Relaxed structures: NbSn2

Films of NbSn2 with (101) faces were cut to different thicknesses. Each has the bulk's composition, and bare surfaces. The in-plane lattice was held at the bulk's, and all atoms relaxed.

The (101) surface of NbSn2 (I4/mcm), 4.3 Å film, relaxed in r2SCAN (VASP):
6
Lattice="5.652 0.0002 0 -1.373 5.4827 0 0 0 15.9313" pbc="T T F"
Sn 1.371 1.018 6.7
Sn 3.625 3.904 6.699
Nb 0.852 3.746 6.906
Nb 1.894 2.933 9.026
Sn 2.749 0.179 9.231
Sn 4.774 2.775 9.232

The (101) surface of NbSn2 (I4/mcm), 4.3 Å film, relaxed in PBEsol (VASP):
6
Lattice="5.5999 -0.0006 0 -1.3611 5.432 0 0 0 15.9313" pbc="T T F"
Sn 1.31 0.999 6.728
Sn 3.588 3.904 6.721
Nb 0.84 3.713 6.925
Nb 1.881 2.903 9.007
Sn 2.772 0.185 9.204
Sn 4.732 2.712 9.21

The (101) surface of NbSn2 (I4/mcm), 6.5 Å film, relaxed in r2SCAN (VASP):
9
Lattice="5.652 0.0002 0 -1.373 5.4827 0 0 0 18.0858" pbc="T T F"
Sn 1.446 1.289 6.514
Sn 3.551 3.99 6.516
Nb 0.747 4.005 6.869
Sn 2.828 0.171 9.045
Sn -0.681 2.909 9.041
Nb 2.145 2.913 9.043
Nb 3.544 1.822 11.216
Sn 0.74 1.84 11.571
Sn 2.849 4.539 11.569

The (101) surface of NbSn2 (I4/mcm), 6.5 Å film, relaxed in PBEsol (VASP):
9
Lattice="5.5999 -0.0006 0 -1.3611 5.432 0 0 0 18.0858" pbc="T T F"
Sn 1.418 1.279 6.53
Sn 3.513 3.971 6.535
Nb 0.733 3.973 6.881
Sn 2.798 0.168 9.047
Sn -0.675 2.878 9.038
Nb 2.125 2.886 9.043
Nb 3.518 1.8 11.204
Sn 0.738 1.809 11.556
Sn 2.841 4.496 11.551

The (101) surface of NbSn2 (I4/mcm), 8.6 Å film, relaxed in r2SCAN (VASP):
12
Lattice="5.652 0.0002 0 -1.373 5.4827 0 0 0 20.2403" pbc="T T F"
Sn 1.542 1.117 6.54
Sn 3.467 4.049 6.675
Nb 0.706 3.793 6.87
Sn 4.79 2.223 8.64
Nb 1.96 2.844 9.045
Sn 0.582 5.359 9.427
Sn 3.538 4.659 10.813
Nb 3.533 1.691 11.195
Sn 0.703 2.312 11.601
Nb 4.787 0.743 13.37
Sn 2.026 0.487 13.565
Sn 3.951 3.418 13.7

The (101) surface of NbSn2 (I4/mcm), 8.6 Å film, relaxed in PBEsol (VASP):
12
Lattice="5.5999 -0.0006 0 -1.3611 5.432 0 0 0 20.2403" pbc="T T F"
Sn 1.687 1.115 6.624
Nb 0.74 3.75 6.945
Sn 3.484 4.307 6.992
Sn 4.76 2.033 8.582
Nb 1.953 2.805 9.08
Sn 0.564 5.286 9.49
Sn 3.516 4.639 10.75
Nb 3.489 1.688 11.16
Sn 0.681 2.46 11.659
Sn 1.958 0.186 13.248
Nb 4.701 0.743 13.295
Sn 3.755 3.377 13.616

The (101) surface of NbSn2 (I4/mcm), 10.8 Å film, relaxed in r2SCAN (VASP):
15
Lattice="5.652 0.0002 0 -1.373 5.4827 0 0 0 22.3949" pbc="T T F"
Sn 1.617 1.198 6.503
Sn 3.559 4.082 6.643
Nb 0.787 3.878 6.839
Sn 4.902 2.368 8.747
Nb 2.054 2.934 9.024
Sn 0.684 5.48 9.367
Sn 3.629 4.825 10.689
Nb 3.506 1.826 11.197
Sn 0.734 2.673 11.706
Sn 0.712 5.459 13.027
Nb 4.934 0.687 13.371
Sn 3.693 3.312 13.648
Nb -0.867 5.169 15.556
Sn 0.03 2.425 15.752
Sn 1.984 5.324 15.892

The (101) surface of NbSn2 (I4/mcm), 10.8 Å film, relaxed in PBEsol (VASP):
15
Lattice="5.5999 -0.0006 0 -1.3611 5.432 0 0 0 22.3949" pbc="T T F"
Sn 1.677 1.193 6.577
Sn 3.536 4.213 6.825
Nb 0.785 3.839 6.915
Sn 4.849 2.219 8.71
Nb 2.031 2.89 9.059
Sn 0.656 5.402 9.428
Sn 3.577 4.749 10.712
Nb 3.47 1.804 11.197
Sn 0.701 2.624 11.682
Sn 0.683 5.381 12.967
Nb 4.874 0.672 13.336
Sn 3.538 3.242 13.684
Nb -0.864 5.127 15.48
Sn 0.191 2.454 15.569
Sn 1.952 5.348 15.818
